Relaxed structures: Ga4AlN3P2

The amount of Si in Ga4AlN3P2 was varied, by putting it in place of one N atom (next to 1 Al and 3 Ga) in cells of 30 and 20 atoms. In each cell the atoms and the lattice relaxed.

Si substituting for N (next to 1 Al and 3 Ga) in Ga4AlN3P2 (R3m), 11.1% Si, relaxed in PBEsol:
30
Lattice="-5.1873 -2.9965 -0.0005 -5.1859 2.9941 -0.0009 1.7268 -0.997 -14.4855" pbc="T T T"
Ga -8.639 -0.996 -14.469
Ga -1.73 -1.006 -14.469
Ga -5.195 -0.995 -14.376
P -8.617 -0.982 -12.149
P -5.222 -0.979 -12.086
P -1.731 -1.032 -12.148
Ga -3.49 -1.979 -11.056
Ga -1.745 0.941 -11.054
Ga -5.145 1.04 -11.055
N -3.499 -1.974 -9.129
N -1.736 0.943 -9.129
N -5.143 1.031 -9.129
Al -6.917 -0.001 -8.72
Al -3.458 0 -8.492
Al -0.001 0 -8.491
N -5.187 -2.995 -6.585
N -3.459 -0.001 -6.585
Si -6.916 -0.001 -6.422
Ga -4.972 -1.124 -5.92
Ga -1.728 -0.749 -5.92
Ga -3.674 1.87 -5.921
N -5.117 -1.04 -3.892
N -1.728 -0.916 -3.892
N -3.529 1.953 -3.893
Ga -6.916 -1.967 -3.398
Ga -3.43 -2.014 -3.406
Ga -5.214 0.981 -3.398
P -6.916 -1.964 -0.988
P -3.428 -2.015 -1.009
P -5.216 0.98 -0.988

Si substituting for N (next to 1 Al and 3 Ga) in Ga4AlN3P2 (R3m), 16.7% Si, relaxed in PBEsol:
20
Lattice="-3.4634 0 0 -1.7317 -2.9994 0 1.7317 -0.9998 29.5466" pbc="T T T"
P -1.732 -3 2.029
Ga -1.732 -1 3.045
N -1.732 -1 5.008
Al -3.464 -2 5.516
Si -3.463 -2 7.996
Ga -1.732 -2.999 9.306
N -1.732 -2.999 11.246
Ga -1.732 -1 11.794
P -1.731 -1 14.151
Ga 0 -1.999 15.155
P 0.001 -1.999 17.466
Ga -1.731 -2.999 18.486
N -1.731 -2.999 20.442
Al -1.731 -1 20.952
N -1.731 -1 22.835
Ga 0 -1.999 23.404
N 0 -2 25.356
Ga -1.732 -2.999 25.911
P -1.732 -3 28.264
Ga -1.732 -1 29.264
